Relaxed structures: VIr3

Films of VIr3 with (100) faces were cut to different thicknesses. Each has the bulk's composition, and bare surfaces. The in-plane lattice was held at the bulk's, and all atoms relaxed.

The (100) surface of VIr3 (I4/mmm), 3.8 Å film, relaxed in PBEsol:
8
Lattice="7.5738 0 0 0 3.8019 0 0 0 14.9006" pbc="T T F"
Ir 1.834 0 6.584
Ir 5.74 0 6.584
Ir 0 1.901 6.638
V 3.787 1.901 6.712
V 0 0 8.189
Ir 3.787 0 8.262
Ir 1.953 1.901 8.317
Ir 5.621 1.901 8.317

The (100) surface of VIr3 (I4/mmm), 5.7 Å film, relaxed in PBEsol:
12
Lattice="7.5738 0 0 0 3.8019 0 0 0 16.8012" pbc="T T F"
Ir 1.853 0 6.6
Ir 5.721 0 6.6
Ir 0 1.901 6.573
V 3.787 1.901 6.588
V 0 0 8.401
Ir 3.787 0 8.401
Ir 1.972 1.901 8.401
Ir 5.602 1.901 8.401
Ir 1.853 0 10.201
Ir 5.721 0 10.201
Ir 0 1.901 10.228
V 3.787 1.901 10.214

The (100) surface of VIr3 (I4/mmm), 7.6 Å film, relaxed in PBEsol:
16
Lattice="7.5738 0 0 0 3.8019 0 0 0 18.7018" pbc="T T F"
Ir 1.839 0 6.586
Ir 5.735 0 6.586
Ir 0 1.901 6.585
V 3.787 1.901 6.645
V 0 0 8.304
Ir 3.787 0 8.282
Ir 1.929 1.901 8.404
Ir 5.645 1.901 8.404
Ir 1.858 0 10.298
Ir 5.716 0 10.298
Ir 0 1.901 10.42
V 3.787 1.901 10.398
V 0 0 12.057
Ir 3.787 0 12.117
Ir 1.948 1.901 12.116
Ir 5.626 1.901 12.116

The (100) surface of VIr3 (I4/mmm), 9.5 Å film, relaxed in PBEsol:
20
Lattice="7.5738 0 0 0 3.8019 0 0 0 20.6024" pbc="T T F"
Ir 1.841 0 6.596
Ir 5.733 0 6.596
Ir 0 1.901 6.586
V 3.787 1.901 6.613
Ir 3.787 0 8.326
V 0 0 8.35
Ir 1.946 1.901 8.415
Ir 5.627 1.901 8.415
Ir 1.902 0 10.301
Ir 5.672 0 10.301
Ir 0 1.901 10.301
V 3.787 1.901 10.301
Ir 1.946 1.901 12.188
Ir 5.627 1.901 12.188
V 0 0 12.252
Ir 3.787 0 12.276
Ir 1.841 0 14.007
Ir 5.733 0 14.007
Ir 0 1.901 14.016
V 3.787 1.901 13.989
